Relaxed structures: Nb5W

One point defect at a time was put into Nb5W: Nb vacancy (next to 12 Nb and 2 W); W-on-Nb antisite (next to 8 Nb). The perfect cell has 24 atoms. Its lattice was held, and the atoms relaxed.

Nb5W (Cmmm), relaxed in r2SCAN+D3(BJ)-ATM:
{"group": "Cmmm", "cell": {"a": 4.614, "b": 13.938, "c": 3.254}, "sites": [["Nb", "2a", 0, 0, 0], ["Nb", "4i", 0, 0.3374, 0], ["Nb", "4j", 0, 0.1662, 0.5], ["W", "2c", 0, 0.5, 0.5]]}

A neutral Nb vacancy (next to 12 Nb and 2 W) in Nb5W (Cmmm), 24-atom cell, relaxed in r2SCAN:
23
Lattice="4.6303 0 -6.5306 -4.6303 0 -6.5306 2.3151 6.9863 3.2653" pbc="T T T"
Nb 2.264 2.245 -9.785
Nb 2.439 4.65 -8.224
Nb -0.018 2.335 -8.133
Nb 0.008 4.715 -6.571
Nb -0.003 0.014 -6.533
Nb -2.315 2.284 -6.531
Nb 2.315 2.284 -6.531
Nb 4.623 4.715 -6.49
Nb 2.315 6.964 -6.531
Nb 4.648 2.335 -4.929
Nb -2.203 4.672 -4.86
W -0.014 6.954 -4.879
W 4.636 6.962 -4.901
Nb -0.025 2.38 -4.825
Nb 2.191 4.65 -4.837
Nb 0 0.002 -3.265
Nb 2.366 2.245 -3.276
Nb 4.63 4.725 -3.265
Nb 0.025 2.38 -1.706
Nb 2.203 4.672 -1.67
W 0.014 6.954 -1.651
W 4.625 6.962 -1.63
Nb 0.003 0.014 0.003

A neutral Nb vacancy (next to 12 Nb and 2 W) in Nb5W (Cmmm), 24-atom cell, relaxed in PBEsol:
23
Lattice="4.5942 0 -6.4769 -4.5942 0 -6.4769 2.2971 6.9148 3.2385" pbc="T T T"
Nb 2.256 2.237 -9.708
Nb -0.014 2.31 -8.069
Nb 2.402 4.607 -8.147
Nb -0.003 0.009 -6.481
Nb -2.297 2.266 -6.477
Nb 2.297 2.266 -6.477
Nb 0.007 4.656 -6.505
Nb 2.297 6.897 -6.477
Nb 4.587 4.656 -6.449
Nb 4.608 2.31 -4.885
W 4.6 6.893 -4.863
Nb -0.019 2.347 -4.795
Nb -2.199 4.625 -4.826
Nb 2.192 4.607 -4.807
W -0.013 6.885 -4.838
Nb 0 0.001 -3.238
Nb 2.338 2.237 -3.246
Nb 4.594 4.666 -3.238
Nb 0.019 2.347 -1.682
Nb 2.199 4.625 -1.651
W 0.013 6.885 -1.639
W 4.589 6.893 -1.614
Nb 0.003 0.009 0.004

A neutral Nb vacancy (next to 12 Nb and 2 W) in Nb5W (Cmmm), 24-atom cell, relaxed in r2SCAN+D3(BJ)-ATM:
23
Lattice="4.6138 0 -6.5073 -4.6138 0 -6.5073 2.3069 6.9692 3.2537" pbc="T T T"
Nb 2.257 2.243 -9.749
Nb 2.436 4.639 -8.196
Nb -0.018 2.329 -8.104
Nb -0.003 0.014 -6.51
Nb -2.307 2.281 -6.507
Nb 2.307 2.281 -6.507
Nb 0.008 4.7 -6.548
Nb 4.605 4.7 -6.466
Nb 2.307 6.947 -6.507
Nb 4.632 2.329 -4.911
W -0.014 6.935 -4.859
W 4.62 6.945 -4.884
Nb -0.025 2.376 -4.806
Nb 2.178 4.639 -4.818
Nb -2.192 4.661 -4.841
Nb 0 0.001 -3.254
Nb 2.357 2.243 -3.265
Nb 4.614 4.711 -3.254
Nb 0.025 2.376 -1.702
Nb 2.192 4.661 -1.667
W 0.014 6.935 -1.648
W 4.608 6.945 -1.624
Nb 0.003 0.014 0.003

A neutral W-on-Nb antisite (next to 8 Nb) in Nb5W (Cmmm), 24-atom cell, relaxed in r2SCAN:
24
Lattice="4.6303 0 -6.5306 -4.6303 0 -6.5306 2.3151 6.9863 3.2653" pbc="T T T"
Nb 0.003 0.005 -9.798
W -2.314 0 -8.164
W 2.314 0 -8.162
Nb 0 2.329 -8.163
Nb 2.315 4.662 -8.162
Nb -0.003 0.005 -6.529
Nb -2.34 2.273 -6.544
Nb 2.339 2.272 -6.545
Nb -0.003 4.719 -6.527
W 2.315 0.007 -4.898
Nb -0.003 2.326 -4.897
Nb 4.633 2.326 -4.899
Nb -2.315 4.662 -4.898
Nb 2.315 4.657 -4.898
Nb -0.004 0.02 -3.251
Nb -2.291 2.273 -3.252
Nb 2.291 2.272 -3.251
Nb 4.634 4.719 -3.269
Nb -0.003 4.684 -3.247
W 0 2.315 -1.633
Nb 2.315 4.662 -1.634
W 0 6.985 -1.633
Nb 0.004 0.02 -0.014
Nb 0.003 4.684 -0.019

A neutral W-on-Nb antisite (next to 8 Nb) in Nb5W (Cmmm), 24-atom cell, relaxed in PBEsol:
24
Lattice="4.5942 0 -6.4769 -4.5942 0 -6.4769 2.2971 6.9148 3.2385" pbc="T T T"
Nb 0.002 0.004 -9.717
W -2.298 0.001 -8.097
W 2.298 0.001 -8.095
Nb 0 2.299 -8.096
Nb 2.298 4.615 -8.094
Nb -0.002 0.004 -6.475
Nb -2.318 2.26 -6.488
Nb 2.318 2.26 -6.489
Nb -0.003 4.658 -6.474
W 2.297 0.005 -4.858
Nb -0.003 2.298 -4.854
Nb 4.597 2.298 -4.861
Nb -2.297 4.618 -4.858
Nb 2.297 4.614 -4.858
Nb -0.002 0.017 -3.227
Nb -2.276 2.26 -3.227
Nb 2.276 2.26 -3.226
Nb -0.003 4.632 -3.223
Nb 4.597 4.658 -3.241
W 0 2.293 -1.619
Nb 2.296 4.615 -1.621
W 0 6.914 -1.619
Nb 0.002 0.017 -0.011
Nb 0.003 4.632 -0.016

A neutral W-on-Nb antisite (next to 8 Nb) in Nb5W (Cmmm), 24-atom cell, relaxed in r2SCAN+D3(BJ)-ATM:
24
Lattice="4.6138 0 -6.5073 -4.6138 0 -6.5073 2.3069 6.9692 3.2537" pbc="T T T"
Nb 0.003 0.005 -9.763
W -2.306 0 -8.136
W 2.306 0 -8.133
Nb 0 2.323 -8.134
Nb 2.307 4.651 -8.133
Nb -0.003 0.005 -6.505
Nb -2.33 2.269 -6.52
Nb 2.33 2.269 -6.521
Nb -0.003 4.705 -6.504
W 2.307 0.007 -4.88
Nb -0.002 2.319 -4.879
Nb 4.616 2.319 -4.882
Nb 2.307 4.647 -4.88
Nb -2.307 4.652 -4.88
Nb 4.617 4.705 -3.257
Nb -0.004 0.019 -3.24
Nb -2.283 2.269 -3.241
Nb 2.284 2.269 -3.24
Nb -0.003 4.671 -3.236
W 0 2.31 -1.627
Nb 2.307 4.651 -1.628
W 0 6.967 -1.627
Nb 0.004 0.019 -0.013
Nb 0.003 4.671 -0.018
